Crystal record: TiNbS3Se (Cm)

TiNbS3Se was modelled from HfZrS3Se (Cm; itself made from HfS2 by substitution) by replacing Hf by Ti, then replacing Zr by Nb.

How was it computed?
We optimised the atoms and lattice with plane-wave r2SCAN+rVV10 in our DFT code, keeping the symmetry. We then ran the hybrid HSE06 (our DFT code) on the result. For comparison we relaxed it with rVV10 (our DFT code).

Computing times, on virtual CPUs of a shared AMD EPYC server
Method | k-points | One run
r2SCAN+rVV10 (our DFT code) | 10×6×10 | 1.8 min on 1 CPU
r2SCAN+rVV10 (VASP) | 10×6×10 | not given
rVV10 (our DFT code) | 10×6×10 | 78 s on 1 CPU
r2SCAN (our DFT code) | 10×6×10 | 81 s on 1 CPU
MN15-L (VASP) | 10×6×10 | not given
HSE06 (our DFT code) | 10×6×10 | 70 s on 8 CPUs
One run is the wall time to compute the 6-atom cell from scratch, at fixed geometry with those k-points, plus any analysis of its bands, orbitals and charges, which differs between methods.

The formation energy's elemental references include the S8 molecule. HSE06 tends to make a metal's bands too wide and its moments too large, so a GGA is often nearer to measurement. The density of states is a broadened average over interpolated bands, and can be 20% or more from the value at the Fermi level itself.

Where are the atoms?
The crystal is monoclinic (Cm). Its primitive cell in extended XYZ format, in Å:
6
Lattice="0 3.4154 0 -2.7402 0 5.2579 3.8976 -1.7077 5.3713" pbc="T T T"
S 0.309 0 9.033
S 0.815 1.708 1.569
S 1.663 1.708 6.473
Se -0.411 0 4.225
Nb 3.856 1.708 5.37
Ti 2.508 0 7.961

What does the calculation predict?
Property | Method and value
Formation energy (eV/atom) | r2SCAN+rVV10 gives −1.352, rVV10 gives −1.201
Volume per atom (Å³) | r2SCAN+rVV10 gives 20.04, rVV10 gives 20.47
Density of states at E_F (states/eV per atom) | r2SCAN+rVV10 gives 0.43, HSE06 gives 0.33, rVV10 gives 0.49

It has no band gap in r2SCAN+rVV10, and the states at the Fermi level are mainly Nb d and Ti d. It has none in HSE06 either.